MgCdSeS (P1)

MgCdSeS was modelled from MgCdS2 (P1) by replacing 50% of the S by Se in an ordered pattern.

How was it computed?
We optimised the atoms and lattice with plane-wave r2SCAN in our DFT code. We then ran the hybrid HSE06 (VASP) on the result. For comparison we relaxed it with PBEsol (our DFT code).

Computing times, on virtual CPUs of a shared AMD EPYC server
Method | k-points | One run
r2SCAN (our DFT code) | 7×4×4 | 2.4 min on 1 CPU
PBEsol (our DFT code) | 7×4×4 | 84 s on 1 CPU
r2SCAN+D3(BJ) (our DFT code) | 7×4×4 | 64 s on 1 CPU
SCAN+rVV10 (VASP) | 7×4×4 | not given
DD-r2SCANH (our DFT code) | 4×2×2 | 67 s on 1 CPU
HSE06 (VASP) | 4×2×2 | not given
One run is the wall time to compute the 8-atom cell from scratch, at fixed geometry with those k-points, plus any analysis of its bands, orbitals and charges, which differs between methods. One run of DD-r2SCANH (our DFT code) leaves out the run for its permittivity.

The formation energy's elemental references include the S8 molecule.

Where are the atoms?
The crystal is triclinic (P1). Its primitive cell in extended XYZ format, in Å:
8
Lattice="4.0018 0.0628 0.0082 0.1664 6.4531 -0.0604 1.8829 0.0154 7.7428" pbc="T T T"
Mg 1.913 0.071 7.689
Mg 3.266 2.743 5.572
Se 1.276 1.921 4.143
Se 3.839 4.974 1.88
S 2.684 5.112 5.694
S 3.861 1.572 7.669
Cd 1.837 3.186 1.852
Cd 4.677 5.887 4.232

What does the calculation predict?
Property | Method and value
Band gap (eV) | r2SCAN gives 2.01, HSE06 gives 2.44, PBEsol gives 1.42
Formation energy (eV/atom) | r2SCAN gives −1.125, PBEsol gives −0.914
Volume per atom (Å³) | r2SCAN gives 24.97, PBEsol gives 24.55
Mean static permittivity | r2SCAN gives 9.3, PBEsol gives 10.0
Bulk modulus (GPa) | PBEsol gives 51

In r2SCAN the gap is direct; the valence edge is mainly Se p. The hybrid DD-r2SCANH in our DFT code disagrees on the band gap, giving 3.09 eV.

What is known of its stability?
At 0 K, r2SCAN finds no imaginary vibration at the zone centre. Its r2SCAN energy of mixing from MgCdS2 and MgCdSe2 in the P1 structure is −4 meV/atom.